Relaxed structures: SiC

In SiC, one C atom in 18 was replaced by B, N or As. All runs used one cell of 36 atoms, in which the atoms and the lattice relaxed.

B substituting for C in SiC (P63mc), 1 in 18, relaxed in r2SCAN (VASP):
{"group": "R3m", "cell": {"a": 9.252, "c": 15.245}, "sites": [["B", "3a", 0, 0, 0.1799], ["C", "3a", 0, 0, 0.5139], ["C", "3a", 0, 0, 0.8467], ["C", "9b", 0.2211, 0.4421, 0.0157], ["C", "9b", 0.2215, 0.4429, 0.6787], ["C", "9b", 0.2221, 0.4441, 0.3471], ["C", "18c", 0.0015, 0.3336, 0.5138], ["Si", "3a", 0, 0, 0.0531], ["Si", "3a", 0, 0, 0.3885], ["Si", "3a", 0, 0, 0.7217], ["Si", "9b", 0.2199, 0.4399, 0.8911], ["Si", "9b", 0.2221, 0.4442, 0.222], ["Si", "9b", 0.2222, 0.4443, 0.5551], ["Si", "18c", 0.0011, 0.3337, 0.7225]]}

B substituting for C in SiC (P63mc), 1 in 18, relaxed in PBE (VASP):
{"group": "R3m", "cell": {"a": 9.302, "c": 15.324}, "sites": [["B", "3a", 0, 0, 0.18], ["C", "3a", 0, 0, 0.5138], ["C", "3a", 0, 0, 0.8467], ["C", "9b", 0.2211, 0.4421, 0.0157], ["C", "9b", 0.2215, 0.443, 0.6787], ["C", "9b", 0.2221, 0.4441, 0.3471], ["C", "18c", 0.0015, 0.3336, 0.5138], ["Si", "3a", 0, 0, 0.0532], ["Si", "3a", 0, 0, 0.3885], ["Si", "3a", 0, 0, 0.7217], ["Si", "9b", 0.22, 0.44, 0.891], ["Si", "9b", 0.2221, 0.4442, 0.222], ["Si", "9b", 0.2222, 0.4443, 0.555], ["Si", "18c", 0.0012, 0.3337, 0.7225]]}

N substituting for C in SiC (P63mc), 1 in 18, spin-polarized, relaxed in r2SCAN (VASP):
{"group": "R3m", "cell": {"a": 9.227, "c": 15.074}, "sites": [["C", "3a", 0, 0, 0.5141], ["C", "3a", 0, 0, 0.8475], ["C", "9b", 0.2209, 0.1105, 0.3465], ["C", "9b", 0.2217, 0.1108, 0.0152], ["C", "9b", 0.222, 0.111, 0.6808], ["C", "18c", 0.0007, 0.3348, 0.8473], ["N", "3a", 0, 0, 0.1801], ["Si", "3a", 0, 0, 0.0541], ["Si", "3a", 0, 0, 0.3892], ["Si", "3a", 0, 0, 0.7221], ["Si", "9b", 0.2205, 0.441, 0.8889], ["Si", "9b", 0.2214, 0.1107, 0.889], ["Si", "9b", 0.2217, 0.1109, 0.5556], ["Si", "18c", 0.0002, 0.3341, 0.0552]]}

N substituting for C in SiC (P63mc), 1 in 18, spin-polarized, relaxed in PBE (VASP):
{"group": "R3m", "cell": {"a": 9.28, "c": 15.152}, "sites": [["C", "3a", 0, 0, 0.5141], ["C", "3a", 0, 0, 0.8475], ["C", "9b", 0.2209, 0.1105, 0.3465], ["C", "9b", 0.2217, 0.1109, 0.0152], ["C", "9b", 0.222, 0.111, 0.6808], ["C", "18c", 0.0006, 0.3347, 0.8473], ["N", "3a", 0, 0, 0.1802], ["Si", "3a", 0, 0, 0.054], ["Si", "3a", 0, 0, 0.3892], ["Si", "3a", 0, 0, 0.722], ["Si", "9b", 0.2204, 0.4409, 0.8888], ["Si", "9b", 0.2214, 0.1107, 0.889], ["Si", "9b", 0.2217, 0.1109, 0.5556], ["Si", "18c", 0.0002, 0.3342, 0.0552]]}

As substituting for C in SiC (P63mc), 1 in 18, relaxed in r2SCAN (VASP):
{"group": "R3m", "cell": {"a": 9.37, "c": 15.312}, "sites": [["As", "3a", 0, 0, 0.1805], ["C", "3a", 0, 0, 0.5141], ["C", "3a", 0, 0, 0.8473], ["C", "9b", 0.2197, 0.4394, 0.0178], ["C", "9b", 0.2201, 0.4403, 0.677], ["C", "9b", 0.2221, 0.4441, 0.3474], ["C", "18c", 0.0002, 0.337, 0.1806], ["Si", "3a", 0, 0, 0.0349], ["Si", "3a", 0, 0, 0.3888], ["Si", "3a", 0, 0, 0.7215], ["Si", "9b", 0.2051, 0.4101, 0.8962], ["Si", "9b", 0.221, 0.442, 0.5532], ["Si", "9b", 0.2218, 0.1109, 0.5557], ["Si", "18c", 0.0007, 0.3354, 0.3895]]}

As substituting for C in SiC (P63mc), 1 in 18, relaxed in PBE (VASP):
{"group": "R3m", "cell": {"a": 9.422, "c": 15.388}, "sites": [["As", "3a", 0, 0, 0.1804], ["C", "3a", 0, 0, 0.514], ["C", "3a", 0, 0, 0.8474], ["C", "9b", 0.2197, 0.4394, 0.018], ["C", "9b", 0.22, 0.4401, 0.677], ["C", "9b", 0.2221, 0.4441, 0.3475], ["C", "18c", 0.0003, 0.3371, 0.1806], ["Si", "3a", 0, 0, 0.0342], ["Si", "3a", 0, 0, 0.3886], ["Si", "3a", 0, 0, 0.7214], ["Si", "9b", 0.2047, 0.4094, 0.8964], ["Si", "9b", 0.221, 0.4419, 0.5531], ["Si", "9b", 0.2218, 0.1109, 0.5557], ["Si", "18c", 0.0007, 0.3355, 0.3895]]}
